Relaxed structures: ZnInNO

Films of ZnInNO with (010) faces were cut to different thicknesses. Each has the bulk's composition, and bare surfaces. Indices refer to the conventional cell of the ordered crystal (Pmc21). The in-plane lattice was held at the bulk's, and all atoms relaxed.

ZnInNO (Pmc21), relaxed in HSE06:
{"group": "Pmc2_1", "cell": {"a": 3.446, "b": 5.829, "c": 5.462}, "sites": [["In", "2b", 0.5, 0.3341, 0.5132], ["N", "2b", 0.5, 0.3187, 0.8995], ["O", "2a", 0, 0.1592, 0.3822], ["Zn", "2a", 0, 0.1762, 0.999]]}

ZnInNO (Pmc21), relaxed in r2SCAN+D4:
{"group": "Pmc2_1", "cell": {"a": 3.447, "b": 5.789, "c": 5.431}, "sites": [["In", "2b", 0.5, 0.3316, 0.5126], ["N", "2b", 0.5, 0.3166, 0.9022], ["O", "2a", 0, 0.1564, 0.38], ["Zn", "2a", 0, 0.1775, 0.9991]]}

The (010) surface of ZnInNO (Pmc21), 5.8 Å film, relaxed in HSE06 (doubtful: the cells may differ in a second way, such as a distortion that only some of them made, so their differences needn't come from the stated change):
8
Lattice="5.4587 0 0 0 3.4455 0 0 0 16.8576" pbc="T T F"
O 4.747 0 6.529
Zn 2.826 0 6.805
In 0.058 1.723 7.376
N 2.161 1.723 7.377
In 2.788 1.723 9.481
N 4.89 1.723 9.481
Zn 0.097 0 10.052
O 2.018 0 10.329

The (010) surface of ZnInNO (Pmc21), 5.8 Å film, relaxed in PBEsol (doubtful: the cells may differ in a second way, such as a distortion that only some of them made, so their differences needn't come from the stated change):
8
Lattice="5.453 0 0 0 3.4389 0 0 0 16.8576" pbc="T T F"
O 4.732 0 6.501
Zn 2.826 0 6.841
In 0.057 1.719 7.369
N 2.167 1.719 7.373
In 2.783 1.719 9.489
N 4.893 1.719 9.484
Zn 0.1 0 10.016
O 2.006 0 10.357

The (010) surface of ZnInNO (Pmc21), 5.8 Å film, relaxed in r2SCAN (doubtful: the cells may differ in a second way, such as a distortion that only some of them made, so their differences needn't come from the stated change):
8
Lattice="5.4526 0 0 0 3.4526 0 0 0 16.8576" pbc="T T F"
O 4.734 0 6.518
Zn 2.82 0 6.824
In 0.058 1.726 7.366
N 2.17 1.726 7.372
In 2.784 1.726 9.492
N 4.896 1.726 9.485
Zn 0.094 0 10.033
O 2.008 0 10.339

The (010) surface of ZnInNO (Pmc21), 5.8 Å film, relaxed in r2SCAN+D4 (doubtful: the cells may differ in a second way, such as a distortion that only some of them made, so their differences needn't come from the stated change):
8
Lattice="5.4315 0 0 0 3.4465 0 0 0 16.8576" pbc="T T F"
O 4.718 0 6.508
Zn 2.808 0 6.824
In 0.054 1.723 7.363
N 2.164 1.723 7.377
In 2.77 1.723 9.495
N 4.879 1.723 9.48
Zn 0.092 0 10.033
O 2.002 0 10.349

The (010) surface of ZnInNO (Pmc21), 11.6 Å film, relaxed in HSE06:
16
Lattice="5.4587 0 0 0 3.4455 0 0 0 22.6597" pbc="T T F"
N 2.574 1.723 6.271
Zn 3.242 0 6.495
In 0.774 1.723 7.123
O 5.079 0 7.362
O 1.582 0 9.404
Zn 5.004 0 9.517
N 4.444 1.723 10.26
In 2.343 1.723 10.35
In 5.073 1.723 12.309
N 1.714 1.723 12.4
Zn 2.275 0 13.143
O 4.312 0 13.256
O 2.35 0 15.298
In 3.504 1.723 15.537
Zn 0.513 0 16.165
N 5.303 1.723 16.388

The (010) surface of ZnInNO (Pmc21), 11.6 Å film, relaxed in PBEsol:
16
Lattice="5.453 0 0 0 3.4389 0 0 0 22.6597" pbc="T T F"
N 2.587 1.719 6.317
Zn 3.222 0 6.568
In 0.791 1.719 7.219
O 5.043 0 7.411
O 1.578 0 9.373
Zn 4.992 0 9.529
In 2.348 1.719 10.343
N 4.456 1.719 10.261
In 5.075 1.719 12.317
N 1.73 1.719 12.399
Zn 2.266 0 13.131
O 4.305 0 13.287
O 2.316 0 15.249
In 3.517 1.719 15.441
Zn 0.496 0 16.092
N 5.313 1.719 16.343

The (010) surface of ZnInNO (Pmc21), 11.6 Å film, relaxed in r2SCAN:
16
Lattice="5.4526 0 0 0 3.4526 0 0 0 22.6597" pbc="T T F"
N 2.584 1.726 6.322
Zn 3.222 0 6.558
In 0.771 1.726 7.184
O 5.048 0 7.402
O 1.582 0 9.385
Zn 4.996 0 9.526
In 2.35 1.726 10.338
N 4.461 1.726 10.26
In 5.076 1.726 12.322
N 1.734 1.726 12.4
Zn 2.27 0 13.134
O 4.308 0 13.275
O 2.322 0 15.258
In 3.498 1.726 15.476
Zn 0.496 0 16.101
N 5.31 1.726 16.338

The (010) surface of ZnInNO (Pmc21), 11.6 Å film, relaxed in r2SCAN+D4:
16
Lattice="5.4315 0 0 0 3.4465 0 0 0 22.6597" pbc="T T F"
N 2.569 1.723 6.331
Zn 3.204 0 6.572
In 0.763 1.723 7.2
O 5.021 0 7.422
O 1.585 0 9.378
Zn 4.98 0 9.535
In 2.345 1.723 10.334
N 4.452 1.723 10.267
In 5.061 1.723 12.326
N 1.736 1.723 12.393
Zn 2.264 0 13.125
O 4.301 0 13.281
O 2.305 0 15.238
In 3.478 1.723 15.459
Zn 0.488 0 16.088
N 5.285 1.723 16.328

The (010) surface of ZnInNO (Pmc21), 17.4 Å film, relaxed in HSE06:
24
Lattice="5.4587 0 0 0 3.4455 0 0 0 28.4618" pbc="T T F"
N 2.727 1.723 6.256
Zn 3.395 0 6.479
In 0.931 1.723 7.116
O 5.231 0 7.353
O 1.735 0 9.378
Zn 5.158 0 9.5
In 2.488 1.723 10.342
N 4.592 1.723 10.254
In 5.231 1.723 12.288
N 1.88 1.723 12.381
Zn 2.416 0 13.203
O 4.51 0 13.294
O 1.781 0 15.168
Zn 5.145 0 15.259
N 4.609 1.723 16.081
In 2.502 1.723 16.174
In 5.217 1.723 18.12
N 1.863 1.723 18.208
Zn 2.428 0 18.962
O 4.465 0 19.084
O 2.501 0 21.109
In 3.661 1.723 21.345
Zn 0.666 0 21.982
N 5.457 1.723 22.206

The (010) surface of ZnInNO (Pmc21), 17.4 Å film, relaxed in PBEsol:
24
Lattice="5.453 0 0 0 3.4389 0 0 0 28.4618" pbc="T T F"
N 2.74 1.719 6.321
Zn 3.376 0 6.57
In 0.948 1.719 7.234
O 5.195 0 7.416
O 1.729 0 9.367
Zn 5.143 0 9.529
N 4.601 1.719 10.267
In 2.491 1.719 10.354
In 5.231 1.719 12.31
N 1.893 1.719 12.402
Zn 2.417 0 13.198
O 4.489 0 13.321
O 1.762 0 15.141
Zn 5.144 0 15.264
N 4.619 1.719 16.06
In 2.504 1.719 16.152
In 5.218 1.719 18.108
N 1.875 1.719 18.195
Zn 2.416 0 18.933
O 4.455 0 19.095
O 2.468 0 21.045
In 3.675 1.719 21.228
Zn 0.65 0 21.892
N 0.014 1.719 22.141

The (010) surface of ZnInNO (Pmc21), 17.4 Å film, relaxed in r2SCAN:
24
Lattice="5.4526 0 0 0 3.4526 0 0 0 28.4618" pbc="T T F"
N 2.734 1.726 6.319
Zn 3.374 0 6.552
In 0.925 1.726 7.19
O 5.197 0 7.402
O 1.732 0 9.373
Zn 5.145 0 9.519
In 2.49 1.726 10.343
N 4.604 1.726 10.261
In 5.231 1.726 12.31
N 1.896 1.726 12.397
Zn 2.421 0 13.2
O 4.5 0 13.313
O 1.774 0 15.149
Zn 5.147 0 15.262
N 4.622 1.726 16.065
In 2.504 1.726 16.152
In 5.217 1.726 18.119
N 1.878 1.726 18.201
Zn 2.419 0 18.943
O 4.459 0 19.089
O 2.47 0 21.06
In 3.652 1.726 21.272
Zn 0.647 0 21.909
N 0.008 1.726 22.143

The (010) surface of ZnInNO (Pmc21), 17.4 Å film, relaxed in r2SCAN+D4:
24
Lattice="5.4315 0 0 0 3.4465 0 0 0 28.4618" pbc="T T F"
N 2.72 1.723 6.334
Zn 3.357 0 6.574
In 0.919 1.723 7.215
O 5.17 0 7.43
O 1.73 0 9.379
Zn 5.124 0 9.537
N 4.591 1.723 10.277
In 2.481 1.723 10.352
In 5.211 1.723 12.321
N 1.893 1.723 12.403
Zn 2.414 0 13.2
O 4.483 0 13.32
O 1.768 0 15.141
Zn 5.13 0 15.262
In 2.495 1.723 16.141
N 4.609 1.723 16.059
In 5.197 1.723 18.11
N 1.875 1.723 18.185
Zn 2.408 0 18.924
O 4.446 0 19.083
O 2.454 0 21.032
In 3.634 1.723 21.247
Zn 0.641 0 21.888
N 0.004 1.723 22.128
